Relaxed structures: Cs2Sn2Cl3Br3

Biaxial strain was applied to Cs2Sn2Cl3Br3 in the (001) plane. Positive strain is tensile. Indices refer to the conventional cell of the ordered crystal (Pmm2). The atoms and the rest of the lattice relaxed, so that the only stress is the imposed one.

Cs2Sn2Cl3Br3 (Pmm2), -2.4% biaxial strain in the (001) plane, relaxed in r2SCAN (our DFT code):
{"group": "Pmm2", "cell": {"a": 5.566, "b": 7.948, "c": 8.3}, "sites": [["Br", "1b", 0, 0.5, 0.9781], ["Br", "2h", 0.5, 0.2545, 0.2417], ["Cl", "1a", 0, 0, 0.5367], ["Cl", "2h", 0.5, 0.2386, 0.7445], ["Cs", "1a", 0, 0, 0.9821], ["Cs", "1b", 0, 0.5, 0.5084], ["Sn", "1c", 0.5, 0, 0.5226], ["Sn", "1d", 0.5, 0.5, 0.9997]]}

Cs2Sn2Cl3Br3 (Pmm2), -2.4% biaxial strain in the (001) plane, relaxed in PBEsol (VASP):
{"group": "Pmm2", "cell": {"a": 5.506, "b": 7.766, "c": 8.191}, "sites": [["Br", "1b", 0, 0.5, 0.9765], ["Br", "2h", 0.5, 0.2505, 0.2517], ["Cl", "1a", 0, 0, 0.5298], ["Cl", "2h", 0.5, 0.2483, 0.7517], ["Cs", "1a", 0, 0, 0.9761], ["Cs", "1b", 0, 0.5, 0.5048], ["Sn", "1c", 0.5, 0, 0.5142], ["Sn", "1d", 0.5, 0.5, 0.9919]]}

Cs2Sn2Cl3Br3 (Pmm2), -1.2% biaxial strain in the (001) plane, relaxed in r2SCAN (our DFT code):
{"group": "Pmm2", "cell": {"a": 5.635, "b": 8.045, "c": 8.201}, "sites": [["Br", "1b", 0, 0.5, 0.9817], ["Br", "2h", 0.5, 0.2569, 0.2422], ["Cl", "1a", 0, 0, 0.5333], ["Cl", "2h", 0.5, 0.2354, 0.7461], ["Cs", "1a", 0, 0, 0.9843], ["Cs", "1b", 0, 0.5, 0.5038], ["Sn", "1c", 0.5, 0, 0.5222], ["Sn", "1d", 0.5, 0.5, 0.9981]]}

Cs2Sn2Cl3Br3 (Pmm2), -1.2% biaxial strain in the (001) plane, relaxed in PBEsol (VASP):
{"group": "Pmm2", "cell": {"a": 5.573, "b": 7.861, "c": 8.096}, "sites": [["Br", "1b", 0, 0.5, 0.9807], ["Br", "2h", 0.5, 0.2512, 0.252], ["Cl", "1a", 0, 0, 0.5271], ["Cl", "2h", 0.5, 0.2472, 0.7524], ["Cs", "1a", 0, 0, 0.9781], ["Cs", "1b", 0, 0.5, 0.5009], ["Sn", "1c", 0.5, 0, 0.5139], ["Sn", "1d", 0.5, 0.5, 0.9905]]}

Cs2Sn2Cl3Br3 (Pmm2), +1.2% biaxial strain in the (001) plane, relaxed in r2SCAN (our DFT code):
{"group": "Pmm2", "cell": {"a": 5.771, "b": 8.241, "c": 8.025}, "sites": [["Br", "1b", 0, 0.5, 0.9843], ["Br", "2h", 0.5, 0.264, 0.2434], ["Cl", "1a", 0, 0, 0.5278], ["Cl", "2h", 0.5, 0.2262, 0.75], ["Cs", "1a", 0, 0, 0.9873], ["Cs", "1b", 0, 0.5, 0.4949], ["Sn", "1c", 0.5, 0, 0.5226], ["Sn", "1d", 0.5, 0.5, 0.9963]]}

Cs2Sn2Cl3Br3 (Pmm2), +1.2% biaxial strain in the (001) plane, relaxed in PBEsol (VASP):
{"group": "Pmm2", "cell": {"a": 5.709, "b": 8.052, "c": 7.907}, "sites": [["Br", "1b", 0, 0.5, 0.9827], ["Br", "2h", 0.5, 0.2555, 0.2528], ["Cl", "1a", 0, 0, 0.5221], ["Cl", "2h", 0.5, 0.2406, 0.7553], ["Cs", "1a", 0, 0, 0.983], ["Cs", "1b", 0, 0.5, 0.4916], ["Sn", "1c", 0.5, 0, 0.5151], ["Sn", "1d", 0.5, 0.5, 0.9894]]}

Cs2Sn2Cl3Br3 (Pmm2), +2.4% biaxial strain in the (001) plane, relaxed in r2SCAN (our DFT code):
{"group": "Pmm2", "cell": {"a": 5.84, "b": 8.338, "c": 7.939}, "sites": [["Br", "1b", 0, 0.5, 0.9843], ["Br", "2h", 0.5, 0.2681, 0.2444], ["Cl", "1a", 0, 0, 0.525], ["Cl", "2h", 0.5, 0.2212, 0.7523], ["Cs", "1a", 0, 0, 0.9882], ["Cs", "1b", 0, 0.5, 0.4908], ["Sn", "1c", 0.5, 0, 0.5227], ["Sn", "1d", 0.5, 0.5, 0.9955]]}

Cs2Sn2Cl3Br3 (Pmm2), +2.4% biaxial strain in the (001) plane, relaxed in PBEsol (VASP):
{"group": "Pmm2", "cell": {"a": 5.776, "b": 8.148, "c": 7.819}, "sites": [["Br", "1b", 0, 0.5, 0.9811], ["Br", "2h", 0.5, 0.2612, 0.2547], ["Cl", "1a", 0, 0, 0.5191], ["Cl", "2h", 0.5, 0.2327, 0.7593], ["Cs", "1a", 0, 0, 0.9815], ["Cs", "1b", 0, 0.5, 0.4845], ["Sn", "1c", 0.5, 0, 0.5164], ["Sn", "1d", 0.5, 0.5, 0.9895]]}

Cs2Sn2Cl3Br3 (Pmm2), +2.4% biaxial strain in the (001) plane, other dimensions held, relaxed in r2SCAN (our DFT code):
{"group": "Pmm2", "cell": {"a": 5.84, "b": 8.338, "c": 8.116}, "sites": [["Br", "1b", 0, 0.5, 0.9858], ["Br", "2h", 0.5, 0.2672, 0.2415], ["Cl", "1a", 0, 0, 0.5321], ["Cl", "2h", 0.5, 0.2215, 0.7489], ["Cs", "1a", 0, 0, 0.9812], ["Cs", "1b", 0, 0.5, 0.4929], ["Sn", "1c", 0.5, 0, 0.5265], ["Sn", "1d", 0.5, 0.5, 0.0008]]}

Cs2Sn2Cl3Br3 (Pmm2), +2.4% biaxial strain in the (001) plane, other dimensions held, relaxed in PBEsol (VASP):
{"group": "Pmm2", "cell": {"a": 5.776, "b": 8.148, "c": 8.004}, "sites": [["Br", "1b", 0, 0.5, 0.9831], ["Br", "2h", 0.5, 0.2609, 0.2525], ["Cl", "1a", 0, 0, 0.526], ["Cl", "2h", 0.5, 0.2318, 0.7574], ["Cs", "1a", 0, 0, 0.973], ["Cs", "1b", 0, 0.5, 0.4824], ["Sn", "1c", 0.5, 0, 0.5209], ["Sn", "1d", 0.5, 0.5, 0.9948]]}
